Crystal record: Ti2Ta2Ir5Ni (P4mm)

Ti2Ta2Ir5Ni was built from Ti2Ta2Co5Ni (P4mm; itself made from Ti4Co5Ni by substitution) by replacing Co by Ir.

PBEsol: plane-wave DFT (VASP), gave the structure
PET-OMat-S: machine-learned potential, relaxed for itself

Computing times, on virtual CPUs of a shared Intel Xeon server
Method | k-points | One run
PBEsol (VASP) | 11×11×3 | 2.6 min on 2 CPUs
r2SCAN (VASP) | 11×11×3 | 11 min on 2 CPUs
PET-OMat-S | n/a | under 1 s on 1 CPU
One run is the wall time to compute the 10-atom cell from scratch, at fixed geometry with those k-points, plus any analysis of its bands, orbitals and charges, which differs between methods.

A machine-learned potential finds that this structure, once disturbed, distorts and gains at least 75 meV per atom. The properties listed below are for a state with no moment on Ni. The density of states is a broadened average over interpolated bands, and can be 20% or more from the value at the Fermi level itself.

The crystal is tetragonal (P4mm). Its primitive cell in JSON:
{"lattice_angstrom": [[0.0, 2.2854, -2.2854], [0.0, 2.2854, 2.2854], [14.1775, 0.0, 0.0]], "species": ["Ti", "Ti", "Ir", "Ir", "Ir", "Ir", "Ir", "Ni", "Ta", "Ta"], "fractional": [[0.5, 0.5, 0.3972], [0.5, 0.5, 0.8188], [0.0, 0.0, 0.904], [0.0, 0.0, 0.0919], [0.0, 0.0, 0.2971], [0.0, 0.0, 0.4969], [0.0, 0.0, 0.7059], [0.5, 0.5, 0.9998], [0.5, 0.5, 0.1841], [0.5, 0.5, 0.6043]]}

Property | PBEsol | PET-OMat-S
Formation energy (eV/atom) | −0.528 | −0.545
Volume per atom (Å³) | 14.81 | 15.32
Density of states at E_F (states/eV per atom) | 0.91 | n/a

It has no band gap in PBEsol.

At 0 K, PET-OMat-S finds it unstable against strain.